Relaxed structures: RuSe2

Films of RuSe2 with (001) faces were cut to different thicknesses. Each has the bulk's composition, and bare surfaces. The in-plane lattice was held at the bulk's, and all atoms relaxed.

The (001) surface of RuSe2 (Pa-3), 5.9 Å film, relaxed in PBEsol (VASP):
12
Lattice="5.9192 0 0 0 5.9192 0 0 0 17.4031" pbc="T T F"
Se 5.153 2.185 6.534
Se 3.726 5.145 6.534
Ru 5.859 0.038 7.363
Ru 3.019 2.997 7.363
Se 2.221 0.737 7.873
Se 0.739 3.697 7.873
Se 5.181 0.737 9.53
Se 3.698 3.697 9.53
Ru 2.9 0.038 10.04
Ru 0.06 2.997 10.04
Se 2.193 2.185 10.869
Se 0.766 5.145 10.869

The (001) surface of RuSe2 (Pa-3), 8.9 Å film, relaxed in PBEsol (VASP):
18
Lattice="5.9192 0 0 0 5.9192 0 0 0 20.3708" pbc="T T F"
Se 5.167 2.224 6.537
Se 3.711 5.183 6.537
Ru 5.869 0.071 7.338
Ru 3.01 3.031 7.338
Se 2.24 0.761 7.904
Se 0.72 3.72 7.904
Se 5.189 0.731 9.468
Se 3.69 3.691 9.468
Ru 2.96 0 10.185
Ru 0 2.96 10.185
Se 2.229 2.228 10.903
Se 0.73 5.188 10.903
Se 5.2 2.199 12.467
Se 3.679 5.159 12.467
Ru 2.909 2.888 13.033
Ru 0.05 5.848 13.033
Se 2.208 0.736 13.834
Se 0.752 3.696 13.834

The (001) surface of RuSe2 (Pa-3), 11.9 Å film, relaxed in PBEsol (VASP):
24
Lattice="5.9192 0 0 0 5.9192 0 0 0 23.3385" pbc="T T F"
Se 5.169 2.207 6.543
Se 3.71 5.167 6.543
Ru 5.866 0.055 7.342
Ru 3.012 3.015 7.342
Se 2.236 0.744 7.906
Se 0.724 3.703 7.906
Se 5.192 0.71 9.475
Se 3.687 3.67 9.475
Ru 0.007 2.941 10.18
Ru 2.953 5.901 10.18
Se 2.241 2.222 10.917
Se 0.718 5.181 10.917
Se 5.201 2.222 12.421
Se 3.678 5.181 12.421
Ru 2.966 2.941 13.159
Ru 5.913 5.901 13.159
Se 2.232 0.71 13.863
Se 0.727 3.67 13.863
Se 5.196 0.744 15.433
Se 3.683 3.703 15.433
Ru 2.907 0.055 15.996
Ru 0.053 3.015 15.996
Se 2.21 2.207 16.795
Se 0.75 5.167 16.795
